Relaxed structures: Hf4FeCu3

In Hf4FeCu3, one Cu atom in 12 (next to 4 Cu, 2 Fe and 8 Hf) was replaced by Pd or Cd. All runs used one cell of 32 atoms, in which the atoms and the lattice relaxed.

Hf4FeCu3 (Pmmm), relaxed in r2SCAN:
{"group": "Pmmm", "cell": {"a": 3.138, "b": 4.567, "c": 9.1}, "sites": [["Cu", "1h", 0.5, 0.5, 0.5], ["Cu", "2s", 0.5, 0, 0.2513], ["Fe", "1f", 0.5, 0.5, 0], ["Hf", "1a", 0, 0, 0], ["Hf", "1c", 0, 0, 0.5], ["Hf", "2r", 0, 0.5, 0.2391]]}

Hf4FeCu3 (Pmmm), relaxed in HSE06:
{"group": "Pmmm", "cell": {"a": 3.15, "b": 4.583, "c": 9.216}, "sites": [["Cu", "1h", 0.5, 0.5, 0.5], ["Cu", "2s", 0.5, 0, 0.2481], ["Fe", "1f", 0.5, 0.5, 0], ["Hf", "1a", 0, 0, 0], ["Hf", "1c", 0, 0, 0.5], ["Hf", "2r", 0, 0.5, 0.2371]]}

Pd substituting for Cu (next to 4 Cu, 2 Fe and 8 Hf) in Hf4FeCu3 (Pmmm), 1 in 12, relaxed in r2SCAN (doubtful: the cells may differ in a second way, such as a distortion that only some of them made, so their differences needn't come from the stated change):
{"group": "Fmm2", "cell": {"a": 9.056, "b": 12.487, "c": 18.581}, "sites": [["Cu", "4a", 0, 0, 0.4868], ["Cu", "4a", 0, 0, 0.7414], ["Cu", "4a", 0, 0, 0.9877], ["Cu", "8b", 0.25, 0.25, 0.3882], ["Cu", "8c", 0, 0.2488, 0.9871], ["Cu", "8c", 0, 0.25, 0.7415], ["Cu", "8d", 0.2493, 0, 0.889], ["Fe", "8b", 0.25, 0.25, 0.1317], ["Fe", "8d", 0.2477, 0, 0.6308], ["Hf", "8c", 0, 0.1244, 0.8712], ["Hf", "8c", 0, 0.1246, 0.6216], ["Hf", "8c", 0, 0.1264, 0.1211], ["Hf", "8c", 0, 0.1265, 0.372], ["Hf", "16e", 0.2463, 0.1258, 0.7478], ["Hf", "16e", 0.2494, 0.1251, 0.5102], ["Pd", "4a", 0, 0, 0.2435]]}

Pd substituting for Cu (next to 4 Cu, 2 Fe and 8 Hf) in Hf4FeCu3 (Pmmm), 1 in 12, relaxed in PBEsol:
{"group": "Fmm2", "cell": {"a": 9.04, "b": 12.398, "c": 18.352}, "sites": [["Cu", "4a", 0, 0, 0.4884], ["Cu", "4a", 0, 0, 0.7441], ["Cu", "4a", 0, 0, 0.9896], ["Cu", "8b", 0.25, 0.25, 0.3863], ["Cu", "8c", 0, 0.2489, 0.9889], ["Cu", "8c", 0, 0.2499, 0.2439], ["Cu", "8d", 0.2494, 0, 0.8871], ["Fe", "8b", 0.25, 0.25, 0.1304], ["Fe", "8d", 0.248, 0, 0.6295], ["Hf", "8c", 0, 0.1245, 0.8712], ["Hf", "8c", 0, 0.1245, 0.622], ["Hf", "8c", 0, 0.1265, 0.1215], ["Hf", "8c", 0, 0.1266, 0.372], ["Hf", "16e", 0.2464, 0.126, 0.747], ["Hf", "16e", 0.2494, 0.1251, 0.5098], ["Pd", "4a", 0, 0, 0.245]]}

Pd substituting for Cu (next to 4 Cu, 2 Fe and 8 Hf) in Hf4FeCu3 (Pmmm), 1 in 12, relaxed in HSE06 (doubtful: the cells may differ in a second way, such as a distortion that only some of them made, so their differences needn't come from the stated change):
{"group": "Fmm2", "cell": {"a": 9.114, "b": 12.575, "c": 18.687}, "sites": [["Cu", "4a", 0, 0, 0.4875], ["Cu", "4a", 0, 0, 0.7408], ["Cu", "4a", 0, 0, 0.9889], ["Cu", "8b", 0.25, 0.25, 0.3877], ["Cu", "8c", 0, 0.2487, 0.7408], ["Cu", "8c", 0, 0.2489, 0.9878], ["Cu", "8d", 0.2491, 0, 0.889], ["Fe", "8b", 0.25, 0.25, 0.1309], ["Fe", "8d", 0.2481, 0, 0.6303], ["Hf", "8c", 0, 0.1243, 0.8725], ["Hf", "8c", 0, 0.1245, 0.6218], ["Hf", "8c", 0, 0.1262, 0.3732], ["Hf", "8c", 0, 0.1266, 0.1211], ["Hf", "16e", 0.2475, 0.1254, 0.7469], ["Hf", "16e", 0.249, 0.1252, 0.511], ["Pd", "4a", 0, 0, 0.241]]}

Cd substituting for Cu (next to 4 Cu, 2 Fe and 8 Hf) in Hf4FeCu3 (Pmmm), 1 in 12, relaxed in r2SCAN (doubtful: the cells may differ in a second way, such as a distortion that only some of them made, so their differences needn't come from the stated change):
{"group": "Fmm2", "cell": {"a": 9.075, "b": 12.468, "c": 18.761}, "sites": [["Cd", "4a", 0, 0, 0.2593], ["Cu", "4a", 0, 0, 0.0094], ["Cu", "4a", 0, 0, 0.5088], ["Cu", "4a", 0, 0, 0.7657], ["Cu", "8b", 0.25, 0.25, 0.3608], ["Cu", "8c", 0, 0.2402, 0.2657], ["Cu", "8c", 0, 0.2495, 0.5086], ["Cu", "8d", 0.2484, 0, 0.8612], ["Fe", "8b", 0.25, 0.25, 0.1169], ["Fe", "8d", 0.2482, 0, 0.1181], ["Hf", "8c", 0, 0.1238, 0.6258], ["Hf", "8c", 0, 0.1253, 0.8797], ["Hf", "8c", 0, 0.1271, 0.3844], ["Hf", "8c", 0, 0.1286, 0.1266], ["Hf", "16e", 0.238, 0.128, 0.7376], ["Hf", "16e", 0.2483, 0.1249, 0.0027]]}

Cd substituting for Cu (next to 4 Cu, 2 Fe and 8 Hf) in Hf4FeCu3 (Pmmm), 1 in 12, relaxed in PBEsol:
{"group": "Fmm2", "cell": {"a": 9.03, "b": 12.375, "c": 18.591}, "sites": [["Cd", "4a", 0, 0, 0.2598], ["Cu", "4a", 0, 0, 0.0077], ["Cu", "4a", 0, 0, 0.5075], ["Cu", "4a", 0, 0, 0.7645], ["Cu", "8b", 0.25, 0.25, 0.3613], ["Cu", "8c", 0, 0.241, 0.265], ["Cu", "8c", 0, 0.2497, 0.0074], ["Cu", "8d", 0.2491, 0, 0.8616], ["Fe", "8b", 0.25, 0.25, 0.1175], ["Fe", "8d", 0.2482, 0, 0.1187], ["Hf", "8c", 0, 0.124, 0.6258], ["Hf", "8c", 0, 0.125, 0.8801], ["Hf", "8c", 0, 0.1276, 0.3851], ["Hf", "8c", 0, 0.1281, 0.1264], ["Hf", "16e", 0.2388, 0.1279, 0.7375], ["Hf", "16e", 0.2486, 0.1249, 0.0031]]}

Cd substituting for Cu (next to 4 Cu, 2 Fe and 8 Hf) in Hf4FeCu3 (Pmmm), 1 in 12, relaxed in HSE06 (doubtful: the cells may differ in a second way, such as a distortion that only some of them made, so their differences needn't come from the stated change):
{"group": "Fmm2", "cell": {"a": 9.142, "b": 12.599, "c": 18.778}, "sites": [["Cd", "4a", 0, 0, 0.2578], ["Cu", "4a", 0, 0, 0.0092], ["Cu", "4a", 0, 0, 0.509], ["Cu", "4a", 0, 0, 0.7634], ["Cu", "8b", 0.25, 0.25, 0.3625], ["Cu", "8c", 0, 0.24, 0.2638], ["Cu", "8c", 0, 0.2494, 0.5085], ["Cu", "8d", 0.2488, 0, 0.8629], ["Fe", "8b", 0.25, 0.25, 0.1185], ["Fe", "8d", 0.2485, 0, 0.1194], ["Hf", "8c", 0, 0.1241, 0.6257], ["Hf", "8c", 0, 0.1253, 0.8778], ["Hf", "8c", 0, 0.1272, 0.3828], ["Hf", "8c", 0, 0.1287, 0.1261], ["Hf", "16e", 0.2386, 0.128, 0.7375], ["Hf", "16e", 0.2484, 0.1249, 0.0036]]}
